Relaxed structures: Mg2Sn

In Mg2Sn, every Sn atom was replaced by Si or Pb. Each began in the structure of Mg2Sn, and the atoms and the lattice relaxed within its symmetry.

Mg2Pb (Fm-3m), relaxed in LDA (VASP):
{"group": "Fm-3m", "cell": {"a": 6.751}, "sites": [["Mg", "8c", 0.25, 0.25, 0.25], ["Pb", "4a", 0, 0, 0]]}

Mg2Pb (Fm-3m), held on the lattice of Mg2Sn, relaxed in PBEsol (Quantum ESPRESSO):
{"group": "Fm-3m", "cell": {"a": 6.736}, "sites": [["Mg", "8c", 0.25, 0.25, 0.25], ["Pb", "4a", 0, 0, 0]]}

Mg2Pb (Fm-3m), held on the lattice of Mg2Sn, relaxed in r2SCAN (VASP):
{"group": "Fm-3m", "cell": {"a": 6.751}, "sites": [["Mg", "8c", 0.25, 0.25, 0.25], ["Pb", "4a", 0, 0, 0]]}

Mg2Pb (Fm-3m), held on the lattice of Mg2Sn, relaxed in AM05 (SIESTA):
{"group": "Fm-3m", "cell": {"a": 6.773}, "sites": [["Mg", "8c", 0.25, 0.25, 0.25], ["Pb", "4a", 0, 0, 0]]}
